Relaxed structures: TiCo3

In TiCo3, every Ti atom was replaced by Al or Fe. Each began in the structure of TiCo3, and the atoms and the lattice relaxed within its symmetry.

FeCo3 (Pm-3m), held on the lattice of TiCo3, spin-polarized, relaxed in PBEsol (Quantum ESPRESSO) (doubtful):
{"group": "Pm-3m", "cell": {"a": 3.553}, "sites": [["Co", "3c", 0, 0.5, 0.5], ["Fe", "1a", 0, 0, 0]]}

FeCo3 (Pm-3m), held on the lattice of TiCo3, spin-polarized, relaxed in r2SCAN (VASP):
{"group": "Pm-3m", "cell": {"a": 3.587}, "sites": [["Co", "3c", 0, 0.5, 0.5], ["Fe", "1a", 0, 0, 0]]}
